Crystal record: YNbPt2 (Amm2)

YNbPt2 was derived from YTaPt2 (Amm2; itself made from ZrNi by substitution) by replacing Ta by Nb.

GPAW relaxed the cell in PBEsol, with GPAW's PBE PAW data sets, plane waves to 550 eV, Gaussian smearing of 0.1 eV. A copy was also relaxed with the machine-learned potential SevenNet-0.

Computing times, on virtual CPUs of a shared server
Method | k-points | One run
PBEsol (GPAW) | 8×11×11 | 2.2 min on 6 CPUs
SevenNet-0 | n/a | under 1 s on 1 CPU
One run is the wall time to compute the 4-atom cell from scratch, at fixed geometry with those k-points, plus any analysis of its bands, orbitals and charges, which differs between methods.

A machine-learned potential finds that this structure, once disturbed, distorts and gains at least 9 meV per atom. The density of states is a broadened average over interpolated bands, and can be 20% or more from the value at the Fermi level itself. The Fermi velocity is from interpolated bands, which at times puts it 10 to 20% too low.

The crystal is orthorhombic (Amm2). Its primitive cell in fractional coordinates:
a, b, c = 4.321, 5.426, 5.426 Å; α, β, γ = 36.23°, 90°, 90°
Y 0.5 0.6442 0.6442
Nb 0 0.3602 0.3602
Pt 0 0.0878 0.0878
Pt 0.5 0.9078 0.9078

At 0 K, SevenNet-0 finds a vibration that is very soft or unstable.

Property | PBEsol | SevenNet-0
Formation energy (eV/atom) | −0.735 | −0.855
Volume per atom (Å³) | 18.80 | 19.65
Bulk modulus (GPa) | n/a | 135
Density of states at E_F (states/eV per atom) | 0.69 | n/a
Mean Fermi velocity (10⁵ m/s) | 3.1 | n/a

It has no band gap in PBEsol, and the states at the Fermi level are mainly Nb d and Pt d.